Relaxed structures: VNi3

Hydrostatic pressure was applied to VNi3. The atoms and the lattice relaxed at each pressure.

VNi3 (I4/mmm), at 1.5 GPa, relaxed in PBEsol (VASP):
{"group": "I4/mmm", "cell": {"a": 3.473, "c": 7.095}, "sites": [["Ni", "2b", 0, 0, 0.5], ["Ni", "4d", 0, 0.5, 0.25], ["V", "2a", 0, 0, 0]]}

VNi3 (I4/mmm), at 1.5 GPa, relaxed in LDA (CP2K):
{"group": "I4/mmm", "cell": {"a": 3.438, "c": 7.018}, "sites": [["Ni", "2b", 0, 0, 0.5], ["Ni", "4d", 0, 0.5, 0.25], ["V", "2a", 0, 0, 0]]}

VNi3 (I4/mmm), at 3 GPa, relaxed in PBEsol (VASP):
{"group": "I4/mmm", "cell": {"a": 3.466, "c": 7.081}, "sites": [["Ni", "2b", 0, 0, 0.5], ["Ni", "4d", 0, 0.5, 0.25], ["V", "2a", 0, 0, 0]]}

VNi3 (I4/mmm), at 3 GPa, relaxed in LDA (CP2K):
{"group": "I4/mmm", "cell": {"a": 3.432, "c": 7.006}, "sites": [["Ni", "2b", 0, 0, 0.5], ["Ni", "4d", 0, 0.5, 0.25], ["V", "2a", 0, 0, 0]]}

VNi3 (I4/mmm), at 4.5 GPa, relaxed in PBEsol (VASP):
{"group": "I4/mmm", "cell": {"a": 3.459, "c": 7.067}, "sites": [["Ni", "2b", 0, 0, 0.5], ["Ni", "4d", 0, 0.5, 0.25], ["V", "2a", 0, 0, 0]]}

VNi3 (I4/mmm), at 4.5 GPa, relaxed in LDA (CP2K):
{"group": "I4/mmm", "cell": {"a": 3.426, "c": 6.993}, "sites": [["Ni", "2b", 0, 0, 0.5], ["Ni", "4d", 0, 0.5, 0.25], ["V", "2a", 0, 0, 0]]}

VNi3 (I4/mmm), at 6 GPa, relaxed in PBEsol (VASP):
{"group": "I4/mmm", "cell": {"a": 3.453, "c": 7.054}, "sites": [["Ni", "2b", 0, 0, 0.5], ["Ni", "4d", 0, 0.5, 0.25], ["V", "2a", 0, 0, 0]]}

VNi3 (I4/mmm), at 6 GPa, relaxed in LDA (CP2K):
{"group": "I4/mmm", "cell": {"a": 3.421, "c": 6.98}, "sites": [["Ni", "2b", 0, 0, 0.5], ["Ni", "4d", 0, 0.5, 0.25], ["V", "2a", 0, 0, 0]]}
